Magnetic moments of Ni2CrGaO5 (P63/mmc)

The starting structure is that of Zn2InGaO5 (P63/mmc), with In replaced by Cr, and Zn replaced by Ni.

Method
VASP relaxed the atoms and the lattice in PBE+U, with PBE PAW potentials (O, Cr_pv, Ni_pv, Ga_d), a 520 eV cutoff, Gaussian smearing of 0.05 eV, U = 3.7 eV on Cr d, U = 6.2 eV on Ni d and 8×8×1 k-points along the computed cell's own vectors. r2SCAN was run once at that geometry, with no U, from the same starting spins. Its potential for Cr has the 3p shell in the core. The spins are collinear and spin–orbit coupling is left out, so no moment has an orbital part. An atom's moment is the part within a sphere round it, so the atoms' moments needn't add up to the cell's. In a test, such moments on V to Ni lay typically 0.2 to 0.4 μB from measured ordered moments. In a test, a search of spin orders like the one below ended with antiparallel spins for three in four known antiferromagnets, and with parallel ones for seven in eight ferromagnets.

Computing times, on virtual CPUs of a shared server
Method | k-points | Work | Runs | Total CPU time
PBE+U (VASP) | 8×8×1 | 1 cell of 18 atoms, relaxed | 8 | 5.4 h
r2SCAN (VASP) | 8×8×1 | 1 cell of 18 atoms, fixed geometry | 1 | 36 min
A total includes any relaxation, mostly from another method's geometry, and further runs for band edges, spin states, other properties or references, whose cells and meshes can differ.

In a metal, r2SCAN tends to overstate moments. The PBE+U formation energy is against the pure elements, each relaxed by the same method but with no U on Cr or Ni. It includes the fitted corrections of Wang et al. (2021) that the Materials Project uses: −0.687 eV for each O, −1.999 eV for each Cr and −2.541 eV for each Ni. In a test on known compounds, such values lay typically 0.05 eV per atom from measured enthalpies, and over 0.18 in one case of ten. It doesn't show whether the crystal is stable against other compounds.

Structure
The crystal is hexagonal (P63/mmc). Its 18-atom cell in extended XYZ format, in Å:
18
Lattice="3.2347 0 0 -1.6173 2.8013 0 0 0 22.0147" pbc="T T T"
O 0 1.868 11.95
O 0 0 14.506
O 0 1.868 16.511
O 0 0 18.517
O 0 1.868 21.072
O 1.617 0.934 0.943
O 0 0 3.498
O 1.617 0.934 5.504
O 0 0 7.509
O 1.617 0.934 10.065
Cr 0 0 11.007
Cr 0 0 0
Ni 0 1.868 13.907
Ni 0 1.868 19.115
Ni 1.617 0.934 2.899
Ni 1.617 0.934 8.108
Ga 0 0 16.511
Ga 0 0 5.504

Spin moments in μB, in the same order of atoms:
PBE+U: −0.10 −0.21 0.00 0.21 0.10 0.10 0.21 0.00 −0.21 −0.10 3.02 −3.02 −1.69 1.69 1.69 −1.69 0.00 0.00
r2SCAN: −0.12 −0.22 0.00 0.22 0.12 0.12 0.22 0.00 −0.22 −0.12 2.98 −2.98 −1.61 1.61 1.61 −1.61 0.00 0.00

Results
Net spin moment of the 18-atom cell: PBE+U gives 0.00 μB, r2SCAN gives 0.00 μB
Formation energy: PBE+U gives −1.529 eV/atom
Volume: PBE+U gives 11.08 Å³ per atom

In PBE+U the state given has antiparallel spins that cancel, and no gap or one of under 0.1 eV. Its spins started with sizes of 4 μB on Cr and 3 μB on Ni. The crystal was first relaxed from a start with parallel spins, and two other patterns of signs were then tried at that geometry. The lower lay 18 meV per atom of Cr or Ni below the first state, so it was relaxed in its turn and is the one given. The first had parallel spins, with a net moment of 14.00 μB for this cell. An order that wasn't tried may lie lower. The relaxation kept the symmetry of the atoms and their starting spins. Any distortions of under 0.02 Å were then averaged out.